Relaxed structures: HfSiO4

A uniaxial stress strained HfSiO4 along [010]. Positive strain is tensile. Indices refer to the conventional cell of the ordered crystal (Fmmm). The atoms and the rest of the lattice relaxed, so that the only stress is the imposed one.

HfSiO4 (Fmmm), -0.8% uniaxial strain along [010], relaxed in r2SCAN (VASP):
{"group": "Fmmm", "cell": {"a": 5.562, "b": 13.371, "c": 15.044}, "sites": [["Hf", "8i", 0, 0, 0.1635], ["O", "8d", 0.25, 0, 0.25], ["O", "8e", 0.25, 0.25, 0], ["O", "16m", 0, 0.1178, 0.0886], ["Si", "8h", 0, 0.1866, 0]]}

HfSiO4 (Fmmm), -0.8% uniaxial strain along [010], relaxed in PBEsol (VASP):
{"group": "Fmmm", "cell": {"a": 5.582, "b": 13.418, "c": 15.018}, "sites": [["Hf", "8i", 0, 0, 0.1636], ["O", "8d", 0.25, 0, 0.25], ["O", "8e", 0.25, 0.25, 0], ["O", "16m", 0, 0.1177, 0.0892], ["Si", "8h", 0, 0.1865, 0]]}

HfSiO4 (Fmmm), -1.6% uniaxial strain along [010], relaxed in r2SCAN (VASP):
{"group": "Fmmm", "cell": {"a": 5.577, "b": 13.264, "c": 15.099}, "sites": [["Hf", "8i", 0, 0, 0.164], ["O", "8d", 0.25, 0, 0.25], ["O", "8e", 0.25, 0.25, 0], ["O", "16m", 0, 0.1179, 0.0885], ["Si", "8h", 0, 0.1866, 0]]}

HfSiO4 (Fmmm), -1.6% uniaxial strain along [010], relaxed in PBEsol (VASP):
{"group": "Fmmm", "cell": {"a": 5.597, "b": 13.31, "c": 15.073}, "sites": [["Hf", "8i", 0, 0, 0.1641], ["O", "8d", 0.25, 0, 0.25], ["O", "8e", 0.25, 0.25, 0], ["O", "16m", 0, 0.1179, 0.0892], ["Si", "8h", 0, 0.1865, 0]]}

HfSiO4 (Fmmm), -2.4% uniaxial strain along [010], relaxed in r2SCAN (VASP):
{"group": "Fmmm", "cell": {"a": 5.592, "b": 13.156, "c": 15.153}, "sites": [["Hf", "8i", 0, 0, 0.1645], ["O", "8d", 0.25, 0, 0.25], ["O", "8e", 0.25, 0.25, 0], ["O", "16m", 0, 0.1181, 0.0885], ["Si", "8h", 0, 0.1867, 0]]}

HfSiO4 (Fmmm), -2.4% uniaxial strain along [010], relaxed in PBEsol (VASP):
{"group": "Fmmm", "cell": {"a": 5.613, "b": 13.202, "c": 15.128}, "sites": [["Hf", "8i", 0, 0, 0.1646], ["O", "8d", 0.25, 0, 0.25], ["O", "8e", 0.25, 0.25, 0], ["O", "16m", 0, 0.118, 0.0892], ["Si", "8h", 0, 0.1866, 0]]}

HfSiO4 (Fmmm), -2.4% uniaxial strain along [010], other dimensions held, relaxed in r2SCAN (VASP):
{"group": "Fmmm", "cell": {"a": 5.548, "b": 13.156, "c": 14.988}, "sites": [["Hf", "8i", 0, 0, 0.1639], ["O", "8d", 0.25, 0, 0.25], ["O", "8e", 0.25, 0.25, 0], ["O", "16m", 0, 0.119, 0.0893], ["Si", "8h", 0, 0.187, 0]]}

HfSiO4 (Fmmm), -2.4% uniaxial strain along [010], other dimensions held, relaxed in PBEsol (VASP):
{"group": "Fmmm", "cell": {"a": 5.567, "b": 13.202, "c": 14.962}, "sites": [["Hf", "8i", 0, 0, 0.164], ["O", "8d", 0.25, 0, 0.25], ["O", "8e", 0.25, 0.25, 0], ["O", "16m", 0, 0.119, 0.09], ["Si", "8h", 0, 0.1869, 0]]}
